Relaxed structures: Ni2GeSi

One point defect at a time was put into Ni2GeSi: Ni vacancy (site 1 of 2); Ni-on-Ge antisite. The perfect cell has 32 atoms. Its lattice was held, and the atoms relaxed.

A neutral Ni vacancy (site 1 of 2) in Ni2GeSi (P21/m), 32-atom cell, relaxed in PBE:
31
Lattice="-5.2868 0 -5.7639 5.2903 0 -5.7672 5.2886 -6.8154 -0.0016" pbc="T T T"
Ni 0.007 -0.805 -10.359
Ni 2.575 -4.247 -9.673
Si 0.965 -2.549 -9.121
Si 6.347 -5.963 -9.015
Si 4.298 -4.25 -8.197
Si -0.991 -0.862 -8.195
Ni 2.703 -5.963 -7.601
Ni 2.701 -2.471 -7.61
Ni 5.25 -5.963 -6.933
Ni 5.299 -2.57 -6.939
Ni 0.01 -2.541 -6.938
Ge 6.953 -4.374 -6.333
Ge 1.666 -4.217 -6.287
Ge -3.623 -0.894 -6.285
Ge 1.665 -0.737 -6.331
Ge 8.908 -5.963 -5.315
Ge 3.609 -5.963 -5.233
Ge -1.633 -2.567 -5.248
Ge 3.656 -2.544 -5.25
Ni 0.006 -4.307 -4.593
Ni 5.282 -4.276 -4.608
Ni -0.006 -0.835 -4.606
Ni 2.58 -4.262 -3.914
Ni 2.573 -0.864 -3.908
Ni -2.708 -0.85 -3.913
Si 0.963 -2.562 -3.356
Si 6.262 -5.963 -3.329
Si 4.312 -4.283 -2.402
Si -0.976 -0.829 -2.4
Ni 2.699 -2.64 -1.845
Ni 5.325 -5.963 -1.169

A neutral Ni-on-Ge antisite in Ni2GeSi (P21/m), 32-atom cell, relaxed in PBE:
32
Lattice="-5.2868 0 -5.7639 5.2903 0 -5.7672 5.2886 -6.8154 -0.0016" pbc="T T T"
Ni -0.009 -0.866 -10.362
Ni 2.612 -4.241 -9.703
Si 6.284 -5.963 -9.115
Si 0.962 -2.598 -9.09
Si 4.326 -4.254 -8.162
Si -0.963 -0.857 -8.161
Ni 2.691 -5.963 -7.715
Ni 8.012 -5.963 -7.63
Ni 2.705 -2.593 -7.589
Ni 5.284 -5.963 -6.939
Ni 0.034 -2.627 -6.928
Ni 5.323 -2.485 -6.93
Ge 6.931 -4.257 -6.301
Ge 1.642 -0.854 -6.299
Ge 1.781 -4.379 -6.185
Ge -3.508 -0.732 -6.184
Ni 3.484 -5.963 -5.263
Ge 8.945 -5.963 -5.268
Ge 3.646 -2.591 -5.258
Ge -1.642 -2.521 -5.256
Ni -0.011 -4.246 -4.596
Ni 5.29 -4.247 -4.626
Ni 0.001 -0.865 -4.624
Ni 2.61 -0.87 -3.937
Ni 2.506 -4.185 -3.842
Ni -2.783 -0.926 -3.841
Si 6.226 -5.963 -3.422
Si 0.96 -2.513 -3.324
Si 4.309 -4.274 -2.478
Si -0.98 -0.838 -2.476
Ni 2.703 -2.518 -1.823
Ni 5.302 -5.963 -1.196
